Crystal record: Pb3HgSeTe3 (P4/mmm)

Pb3HgSeTe3 was derived from Pb3SnSeTe3 (P4/mmm; itself made from Pb3SnTe4 by substitution) by replacing Sn by Hg.

Method
We optimised the atoms and lattice with plane-wave PBEsol in GPAW, keeping the symmetry. For comparison we relaxed it with the machine-learned potential PET-OMat-S.

Computing times, on virtual CPUs of a shared server
Method | k-points | One run
PBEsol (GPAW) | 9×9×3 | 2.8 min on 2 CPUs
r2SCAN (VASP) | 9×9×3 | not given
PET-OMat-S | n/a | under 1 s on 1 CPU
One run is the wall time to compute the 8-atom cell from scratch, at fixed geometry with those k-points, plus any analysis of its bands, orbitals and charges, which differs between methods.

A machine-learned potential finds that this structure, once disturbed, distorts and gains at least 21 meV per atom. The density of states is a broadened average over interpolated bands, and can be 20% or more from the value at the Fermi level itself. The orbitals' densities at the program's own Fermi level add up to more than the PBEsol density of states. Two such values in three are over 10% too low, and some by half.

Properties
Property | Method and value
Formation energy (eV/atom) | PBEsol gives −0.294, PET-OMat-S gives −0.318
Volume per atom (Å³) | PBEsol gives 30.51, PET-OMat-S gives 32.61
Bulk modulus (GPa) | PET-OMat-S gives 40
Density of states at E_F (states/eV per atom) | PBEsol gives 0.26

It has no band gap in PBEsol. The tight-binding model GFN1-xTB disagrees on the bulk modulus, giving 86 GPa.

Stability
At 0 K, PET-OMat-S finds it unstable, with imaginary vibration at the zone centre (down to 34i cm⁻¹).

Structure
The crystal is tetragonal (P4/mmm). Its primitive cell in POSCAR format:
Pb3HgSeTe3
1.0
3.1212 0 3.1212
3.1212 0 -3.1212
0 12.5275 0
Se Hg Te Pb
1 1 3 3
Direct
0.5 0.5 0.5
0 0 0
0 0 0.2451
0.5 0.5 0
0 0 0.7549
0.5 0.5 0.7438
0 0 0.5
0.5 0.5 0.2562